Relaxed structures: LiAgTa2O6

In LiAgTa2O6, every O atom was replaced by S or Se. Each began in the structure of LiAgTa2O6, and the atoms and the lattice relaxed within its symmetry.

LiAgTa2O6 (R3), relaxed in LDA (VASP):
{"group": "R3", "cell": {"a": 5.285, "c": 13.772}, "sites": [["Ag", "3a", 0, 0, 0.031], ["Li", "3a", 0, 0, 0.4927], ["O", "9b", 0.0015, 0.6167, 0.5382], ["O", "9b", 0.0102, 0.4271, 0.0416], ["Ta", "3a", 0, 0, 0.2781], ["Ta", "3a", 0, 0, 0.7847]]}

LiAgTa2S6 (R3), relaxed in PBEsol (our DFT code):
{"group": "R3", "cell": {"a": 6.271, "c": 16.71}, "sites": [["Ag", "3a", 0, 0, 0.9156], ["Li", "3a", 0, 0, 0.5261], ["S", "9b", 0.0323, 0.6882, 0.7936], ["S", "9b", 0.0413, 0.3342, 0.2993], ["Ta", "3a", 0, 0, 0.225], ["Ta", "3a", 0, 0, 0.7288]]}

LiAgTa2S6 (R3), relaxed in LDA (VASP):
{"group": "R3", "cell": {"a": 6.206, "c": 16.587}, "sites": [["Ag", "3a", 0, 0, 0.9127], ["Li", "3a", 0, 0, 0.5286], ["S", "9b", 0.0005, 0.3714, 0.9669], ["S", "9b", 0.027, 0.682, 0.7934], ["Ta", "3a", 0, 0, 0.2239], ["Ta", "3a", 0, 0, 0.728]]}

LiAgTa2Se6 (R3), relaxed in PBEsol (our DFT code):
{"group": "R3", "cell": {"a": 6.584, "c": 17.441}, "sites": [["Ag", "3a", 0, 0, 0.015], ["Li", "3a", 0, 0, 0.5202], ["Se", "9b", 0.0036, 0.3713, 0.9564], ["Se", "9b", 0.0122, 0.6477, 0.4608], ["Ta", "3a", 0, 0, 0.1923], ["Ta", "3a", 0, 0, 0.695]]}

LiAgTa2Se6 (R3), relaxed in LDA (VASP):
{"group": "R3", "cell": {"a": 6.527, "c": 17.299}, "sites": [["Ag", "3a", 0, 0, 0.0163], ["Li", "3a", 0, 0, 0.5208], ["Se", "9b", 0.0034, 0.3686, 0.9558], ["Se", "9b", 0.0127, 0.6514, 0.4605], ["Ta", "3a", 0, 0, 0.1926], ["Ta", "3a", 0, 0, 0.6956]]}
